Computed properties of LaAuSnS3 (Cmcm)

LaAuSnS3 was modelled from YAuSnS3 (Cmcm) by replacing Y by La.

r2SCAN: meta-GGA DFT (VASP), gave the structure
HSE06: hybrid DFT (VASP), at the r2SCAN geometry
PBEsol: plane-wave DFT (VASP), relaxed for itself
PET-OMat-S: machine-learned potential, relaxed for itself

Computing times, on virtual CPUs of a shared Intel Xeon server
Method | k-points | One run
r2SCAN (VASP) | 7×7×3 | 7.8 min on 8 CPUs
PBEsol (VASP) | 7×7×3 | 3.5 min on 8 CPUs
HSE06 (VASP) | 4×4×2 | 26 min on 16 CPUs
PET-OMat-S | n/a | under 1 s on 1 CPU
One run is the wall time to compute the 12-atom cell from scratch, at fixed geometry with those k-points, plus any analysis of its bands, orbitals and charges, which differs between methods.

A machine-learned potential finds that this structure, once disturbed, distorts and gains at least 28 meV per atom. The formation energy's elemental references include the S8 molecule.

data_LaAuSnS3
_symmetry_space_group_name_H-M 'Cmcm'
_symmetry_Int_Tables_number 63
_cell_length_a 4.304
_cell_length_b 14.337
_cell_length_c 10.246
_cell_angle_alpha 90
_cell_angle_beta 90
_cell_angle_gamma 90
loop_
_atom_site_label
_atom_site_fract_x
_atom_site_fract_y
_atom_site_fract_z
S1 0 0.0869 0.75
S2 0 0.6348 0.0239
La1 0 0 0
Sn1 0 0.2986 0.25
Au1 0 0.6473 0.25

La has 6 S at 2.85 to 2.90 Å.

At 0 K, PET-OMat-S finds it unstable, with imaginary vibration at the zone centre (down to 43i cm⁻¹).

Property | Method and value
Band gap (eV) | r2SCAN gives 1.26, HSE06 gives 1.58, PBEsol gives 0.94
Formation energy (eV/atom) | r2SCAN gives −1.177, PBEsol gives −1.029, PET-OMat-S gives −1.042
Volume per atom (Å³) | r2SCAN gives 26.34, PBEsol gives 25.22, PET-OMat-S gives 27.14
Harmonic-mean electron mass (m_e) | r2SCAN gives 0.450, PBEsol gives 0.435
Harmonic-mean hole mass (m_e) | r2SCAN gives 0.57, PBEsol gives 0.54

In r2SCAN the gap is direct; the valence edge is mainly S p and Sn s.